Be4CdS5 (I-4m2)

Be4CdS5 was derived from Mg4CdS5 (I-4m2; itself made from CdZn4Se5 by substitution) by replacing Mg by Be.

The geometry is from PBEsol (VASP, 450 eV cutoff) under symmetry constraints. Single-point runs followed with the hybrid HSE06 (VASP) and revPBE (ABINIT). Values from the machine-learned potential SevenNet-0 follow a separate relaxation.

Computing times, on virtual CPUs of a shared server
Method | k-points | One run
PBEsol (VASP) | 6×6×6 | not given
revPBE (ABINIT) | 6×6×6 | 21 min on 2 CPUs
HSE06 (VASP) | 4×4×4 | not given
SevenNet-0 | n/a | under 1 s on 1 CPU
One run is the wall time to compute the 10-atom cell from scratch, at fixed geometry with those k-points, plus any analysis of its bands, orbitals and charges, which differs between methods.

The formation energy's elemental references include the S8 molecule.

Band gap (eV): PBEsol gives 2.65, HSE06 gives 3.81, revPBE gives 2.91
Formation energy (eV/atom): PBEsol gives −0.952, SevenNet-0 gives −0.930
Volume per atom (Å³): PBEsol gives 15.96, SevenNet-0 gives 16.38
Bulk modulus (GPa): SevenNet-0 gives 80
Harmonic-mean electron mass (m_e): PBEsol gives 0.430
Harmonic-mean hole mass (m_e): PBEsol gives 0.61
Highest TO phonon at Γ (cm⁻¹): PBEsol gives 634, SevenNet-0 gives 597

In PBEsol the gap is direct; the valence edge is mainly S p; the conduction edge is mainly Be p and S s.

At 0 K, PBEsol finds no imaginary vibration at the zone centre.

The crystal is tetragonal (I-4m2). Its primitive cell in POSCAR format:
Be4CdS5
1.0
0 -3.5147 0
-3.5147 0 0
1.7574 -1.7574 -12.9212
Be S Cd
4 5 1
Direct
0.8876 0.1124 0.2249
0.2957 0.7043 0.4085
0.7043 0.2957 0.5915
0.1124 0.8876 0.7751
0.25 0.25 0.5
0.6585 0.8415 0.683
0.0679 0.4321 0.8641
0.4321 0.0679 0.1359
0.8415 0.6585 0.317
0.5 0.5 0

Be has 4 S at 2.10 to 2.12 Å; Cd has 4 S at 2.48 Å.